Magnetic moments of FeOsO4 (C2/m)

The starting structure is that of ReCrO4 (C2/m), with Cr replaced by Fe, and Re replaced by Os.

Method
VASP relaxed the atoms and the lattice in PBE+U, with PBE PAW potentials (O, Fe_pv, Os), a 520 eV cutoff, Gaussian smearing of 0.05 eV, U = 5.3 eV on Fe d and 5×5×5 k-points along the computed cell's own vectors. r2SCAN was run once at that geometry, with no U, from the same starting spins. The spins are collinear and spin–orbit coupling is left out, so no moment has an orbital part. An atom's moment is the part within a sphere round it, so the atoms' moments needn't add up to the cell's. In a test, such moments on V to Ni lay typically 0.2 to 0.4 μB from measured ordered moments. In a test, a search of spin orders like the one below ended with antiparallel spins for three in four known antiferromagnets, and with parallel ones for seven in eight ferromagnets.

Computing times, on virtual CPUs of a shared server
Method | k-points | Work | Runs | Total CPU time
PBE+U (VASP) | 5×5×5 | 1 cell of 12 atoms, relaxed | 8 | 3.8 h
r2SCAN (VASP) | 5×5×5 | 1 cell of 12 atoms, fixed geometry | 1 | 40 min
A total includes any relaxation, mostly from another method's geometry, and further runs for band edges, spin states, other properties or references, whose cells and meshes can differ.

In a metal, r2SCAN tends to overstate moments. The PBE+U formation energy is against the pure elements, each relaxed by the same method but with no U on Fe. It includes the fitted corrections of Wang et al. (2021) that the Materials Project uses: −0.687 eV for each O and −2.256 eV for each Fe. In a test on known compounds, such values lay typically 0.05 eV per atom from measured enthalpies, and over 0.18 in one case of ten. It doesn't show whether the crystal is stable against other compounds.

Structure
The crystal is monoclinic, C2/m (No. 12), with a = 9.549 Å, b = 5.767 Å, c = 4.774 Å, β = 93.6°. These and the sites are of the conventional cell, and the computed one has 12 atoms.

Element | Site | Position | Spin moment in PBE+U (μB) | Spin moment in r2SCAN (μB)
O | 4i | 0.0869, 0, 0.8171 | 0.04 | 0.02
O | 4i | 0.3904, 0, 0.2120 | 0.01 | −0.06
O | 8j | 0.1488, 0.2609, 0.2957 | 0.06 | 0.08
Fe | 4i | 0.2309, 0, 0.5182 | 4.21 | 3.96
Os | 4g | 0, 0.2774, 0 | −0.63 | −0.98

Results
Net spin moment of the 12-atom cell: PBE+U gives 7.57 μB, r2SCAN gives 6.34 μB
Formation energy: PBE+U gives −1.535 eV/atom
Volume: PBE+U gives 10.93 Å³ per atom

In PBE+U the state given has antiparallel spins that don't cancel, and no gap or one of under 0.1 eV. Its spins started with sizes of 5 μB on Fe and 1 μB on Os. The crystal was first relaxed from a start with parallel spins, and two other patterns of signs were then tried at that geometry. The first state is the one given. The nearest other had antiparallel spins that cancel, and lay 35 meV per atom of Fe or Os above it. An order that wasn't tried may lie lower. The relaxation kept the symmetry of the atoms and their starting spins. Any distortions of under 0.02 Å were then averaged out. r2SCAN reached another spin state than PBE+U did.